Crystal record: YRhP (I41md)

This crystal was modelled from LaRhP (I41md) by replacing La by Y.

How was it computed?
PBEsol: plane-wave DFT (our DFT code), gave the structure
HSE06: hybrid DFT (our DFT code), relaxed for itself
PET-OMat-S: machine-learned potential, relaxed for itself
r2SCAN: meta-GGA DFT (VASP), relaxed for itself

Computing times, on virtual CPUs of a shared AMD EPYC server
Method | k-points | One run
PBEsol (our DFT code) | 9×9×9 | 51 s on 1 CPU
r2SCAN (VASP) | 9×9×9 | not given
HSE12s (our DFT code) | 7×7×7 | 3.6 min on 4 CPUs
HSE06 (our DFT code) | 7×7×7 | 1.7 min on 6 CPUs
PET-OMat-S | n/a | under 1 s on 1 CPU
PBEsol+DMFT (w2dynamics) | 10×10×10 | not given
One run is the wall time to compute the 6-atom cell from scratch, at fixed geometry with those k-points, plus any analysis of its bands, orbitals and charges, which differs between methods. DMFT's k-points and times are for primitive cells, which can have fewer atoms, and one run covers its bands and all the iterations of its loop.

The formation energy's elemental references include orthorhombic P. HSE06 tends to make a metal's bands too wide and its moments too large, so a GGA is often nearer to measurement. The density of states is a broadened average over interpolated bands, and can be 20% or more from the value at the Fermi level itself.

Where are the atoms?
The crystal is tetragonal, I41md (No. 109), with a = 3.913 Å, c = 14.136 Å. Its sites are P 4a (0, 0, 0.4221); Rh 4a (0, 0, 0.5861); Y 4a (0, 0, 0.9991).

What does the calculation predict?
Property | PBEsol | HSE06 | PET-OMat-S | r2SCAN
Formation energy (eV/atom) | −1.317 | −1.495 | −1.272 | −1.410
Volume per atom (Å³) | 18.04 | 18.28 | 18.76 | 18.47
Bulk modulus (GPa) | n/a | n/a | 136 | n/a
Density of states at E_F (states/eV per atom) | 0.49 | 0.34 | n/a | 0.45
Highest phonon at Γ (cm⁻¹) | n/a | n/a | 368 | n/a

It has no band gap in PBEsol, and the states at the Fermi level are mainly Y d and Rh d. It has none in HSE12s or HSE06 either. RPA@r2SCAN in the program VASP has no result, as it didn't converge within the allowed steps. Dynamical mean-field theory (PBEsol+DMFT in w2dynamics; U = 4.5 eV and J = 0.67 eV on Rh d; a static U of 2 eV on P p) describes the paramagnet at 600 K. Such results depend on U and J, and some true Mott insulators stay metals. The paramagnet is a Fermi liquid. It has a mass enhancement of 1.0 and no large unscreened d moment.

What is known of its stability?
At 0 K, local-orbital PBEsol in the program SIESTA finds no imaginary vibration at the zone centre.